Relaxed structures: Cu2ZnSnS4

One point defect at a time was put into Cu2ZnSnS4: Cu vacancy (site 2 of 2); Sn vacancy. The perfect cell has 32 atoms. Its lattice was held, and the atoms relaxed.

A neutral Cu vacancy (site 2 of 2) in Cu2ZnSnS4 (I-4), 32-atom cell, relaxed in PBEsol (GPAW):
{"group": "I-4", "cell": {"a": 7.612, "c": 21.538}, "sites": [["Cu", "2a", 0, 0, 0], ["Cu", "2b", 0, 0, 0.5], ["Cu", "2c", 0, 0.5, 0.25], ["Cu", "8g", 0.244, 0.7507, 0.6264], ["S", "8g", 0.011, 0.7385, 0.6922], ["S", "8g", 0.0121, 0.2457, 0.9393], ["S", "8g", 0.0133, 0.2462, 0.4396], ["S", "8g", 0.0141, 0.7472, 0.1897], ["Sn", "8g", 0.2449, 0.2491, 0.6271], ["Zn", "4e", 0, 0, 0.2537], ["Zn", "4f", 0, 0.5, 0.5003]]}

A neutral Cu vacancy (site 2 of 2) in Cu2ZnSnS4 (I-4), 32-atom cell, relaxed in LDA (CP2K):
{"group": "I-4", "cell": {"a": 7.533, "c": 21.296}, "sites": [["Cu", "2a", 0, 0, 0], ["Cu", "2b", 0, 0, 0.5], ["Cu", "2c", 0, 0.5, 0.25], ["Cu", "8g", 0.2432, 0.7501, 0.6266], ["S", "8g", 0.0104, 0.7362, 0.6927], ["S", "8g", 0.0126, 0.2453, 0.9393], ["S", "8g", 0.0139, 0.2452, 0.4393], ["S", "8g", 0.0145, 0.7467, 0.1897], ["Sn", "8g", 0.2448, 0.2493, 0.6271], ["Zn", "4e", 0, 0, 0.2537], ["Zn", "4f", 0, 0.5, 0.0001]]}

A neutral Sn vacancy in Cu2ZnSnS4 (I-4), 32-atom cell, relaxed in r2SCAN (VASP):
{"group": "I-4", "cell": {"a": 7.655, "c": 21.636}, "sites": [["Cu", "4e", 0, 0, 0.2499], ["Cu", "4f", 0, 0.5, 0.0063], ["Cu", "8g", 0.239, 0.2522, 0.3767], ["S", "8g", 0.0011, 0.2606, 0.9351], ["S", "8g", 0.0027, 0.7622, 0.1853], ["S", "8g", 0.003, 0.7613, 0.6845], ["S", "8g", 0.0103, 0.2575, 0.4389], ["Sn", "2a", 0, 0, 0], ["Sn", "2c", 0, 0.5, 0.25], ["Sn", "2d", 0, 0.5, 0.75], ["Zn", "8g", 0.2335, 0.7496, 0.3802]]}

A neutral Sn vacancy in Cu2ZnSnS4 (I-4), 32-atom cell, relaxed in PBEsol (GPAW):
{"group": "I-4", "cell": {"a": 7.612, "c": 21.538}, "sites": [["Cu", "4e", 0, 0, 0.2497], ["Cu", "4f", 0, 0.5, 0.0054], ["Cu", "8g", 0.2415, 0.2519, 0.3771], ["S", "8g", 0.0014, 0.2637, 0.9349], ["S", "8g", 0.0032, 0.7639, 0.1843], ["S", "8g", 0.0039, 0.7639, 0.6841], ["S", "8g", 0.0108, 0.2548, 0.4398], ["Sn", "2a", 0, 0, 0], ["Sn", "2c", 0, 0.5, 0.25], ["Sn", "2d", 0, 0.5, 0.75], ["Zn", "8g", 0.2326, 0.7498, 0.3802]]}

A neutral Sn vacancy in Cu2ZnSnS4 (I-4), 32-atom cell, relaxed in LDA (CP2K):
{"group": "I-4", "cell": {"a": 7.533, "c": 21.296}, "sites": [["Cu", "4e", 0, 0, 0.2491], ["Cu", "4f", 0, 0.5, 0.0049], ["Cu", "8g", 0.2414, 0.251, 0.3774], ["S", "8g", 0.002, 0.2642, 0.9349], ["S", "8g", 0.0039, 0.7635, 0.184], ["S", "8g", 0.0043, 0.7648, 0.6842], ["S", "8g", 0.011, 0.2527, 0.4406], ["Sn", "2a", 0, 0, 0], ["Sn", "2c", 0, 0.5, 0.25], ["Sn", "2d", 0, 0.5, 0.75], ["Zn", "8g", 0.2323, 0.7502, 0.3803]]}
